Relaxed structures: Fe3Ga

A uniaxial stress strained Fe3Ga along [110]. Positive strain is tensile. The atoms and the rest of the lattice relaxed, so that the only stress is the imposed one.

Fe3Ga (Pm-3m), spin-polarized, relaxed in OFR2 (VASP):
{"group": "Pm-3m", "cell": {"a": 3.605}, "sites": [["Fe", "3c", 0, 0.5, 0.5], ["Ga", "1a", 0, 0, 0]]}

Fe3Ga (Pm-3m), -1% uniaxial strain along [110], spin-polarized, relaxed in r2SCAN (our DFT code):
{"group": "Cmmm", "cell": {"a": 5.098, "b": 5.13, "c": 3.68}, "sites": [["Fe", "2b", 0, 0.5, 0], ["Fe", "4f", 0.25, 0.25, 0.5], ["Ga", "2a", 0, 0, 0]]}

Fe3Ga (Pm-3m), -1% uniaxial strain along [110], spin-polarized, relaxed in PBEsol (Quantum ESPRESSO):
{"group": "Cmmm", "cell": {"a": 5.041, "b": 5.075, "c": 3.638}, "sites": [["Fe", "2b", 0, 0.5, 0], ["Fe", "4f", 0.25, 0.25, 0.5], ["Ga", "2a", 0, 0, 0]]}

Fe3Ga (Pm-3m), -1% uniaxial strain along [110], spin-polarized, relaxed in OFR2 (VASP):
{"group": "Cmmm", "cell": {"a": 5.048, "b": 5.079, "c": 3.644}, "sites": [["Fe", "2b", 0, 0.5, 0], ["Fe", "4f", 0.25, 0.25, 0.5], ["Ga", "2a", 0, 0, 0]]}

Fe3Ga (Pm-3m), +1% uniaxial strain along [110], spin-polarized, relaxed in r2SCAN (our DFT code):
{"group": "Cmmm", "cell": {"a": 5.178, "b": 5.201, "c": 3.592}, "sites": [["Fe", "2b", 0, 0.5, 0], ["Fe", "4f", 0.25, 0.25, 0.5], ["Ga", "2a", 0, 0, 0]]}

Fe3Ga (Pm-3m), +1% uniaxial strain along [110], spin-polarized, relaxed in PBEsol (Quantum ESPRESSO):
{"group": "Cmmm", "cell": {"a": 5.118, "b": 5.143, "c": 3.555}, "sites": [["Fe", "2b", 0, 0.5, 0], ["Fe", "4f", 0.25, 0.25, 0.5], ["Ga", "2a", 0, 0, 0]]}

Fe3Ga (Pm-3m), +1% uniaxial strain along [110], spin-polarized, relaxed in OFR2 (VASP):
{"group": "Cmmm", "cell": {"a": 5.127, "b": 5.15, "c": 3.555}, "sites": [["Fe", "2b", 0, 0.5, 0], ["Fe", "4f", 0.25, 0.25, 0.5], ["Ga", "2a", 0, 0, 0]]}

Fe3Ga (Pm-3m), +2% uniaxial strain along [110], spin-polarized, relaxed in r2SCAN (our DFT code):
{"group": "Cmmm", "cell": {"a": 5.203, "b": 5.252, "c": 3.547}, "sites": [["Fe", "2b", 0, 0.5, 0], ["Fe", "4f", 0.25, 0.25, 0.5], ["Ga", "2a", 0, 0, 0]]}

Fe3Ga (Pm-3m), +2% uniaxial strain along [110], spin-polarized, relaxed in PBEsol (Quantum ESPRESSO):
{"group": "Cmmm", "cell": {"a": 5.144, "b": 5.194, "c": 3.508}, "sites": [["Fe", "2b", 0, 0.5, 0], ["Fe", "4f", 0.25, 0.25, 0.5], ["Ga", "2a", 0, 0, 0]]}

Fe3Ga (Pm-3m), +2% uniaxial strain along [110], spin-polarized, relaxed in OFR2 (VASP):
{"group": "Cmmm", "cell": {"a": 5.147, "b": 5.201, "c": 3.515}, "sites": [["Fe", "2b", 0, 0.5, 0], ["Fe", "4f", 0.25, 0.25, 0.5], ["Ga", "2a", 0, 0, 0]]}

Fe3Ga (Pm-3m), +2% uniaxial strain along [110], other dimensions held, spin-polarized, relaxed in r2SCAN (our DFT code):
{"group": "Cmmm", "cell": {"a": 5.149, "b": 5.252, "c": 3.641}, "sites": [["Fe", "2b", 0, 0.5, 0], ["Fe", "4f", 0.25, 0.25, 0.5], ["Ga", "2a", 0, 0, 0]]}

Fe3Ga (Pm-3m), +2% uniaxial strain along [110], other dimensions held, spin-polarized, relaxed in PBEsol (Quantum ESPRESSO):
{"group": "Cmmm", "cell": {"a": 5.092, "b": 5.194, "c": 3.601}, "sites": [["Fe", "2b", 0, 0.5, 0], ["Fe", "4f", 0.25, 0.25, 0.5], ["Ga", "2a", 0, 0, 0]]}

Fe3Ga (Pm-3m), +2% uniaxial strain along [110], other dimensions held, spin-polarized, relaxed in OFR2 (VASP):
{"group": "Cmmm", "cell": {"a": 5.099, "b": 5.201, "c": 3.605}, "sites": [["Fe", "2b", 0, 0.5, 0], ["Fe", "4f", 0.25, 0.25, 0.5], ["Ga", "2a", 0, 0, 0]]}
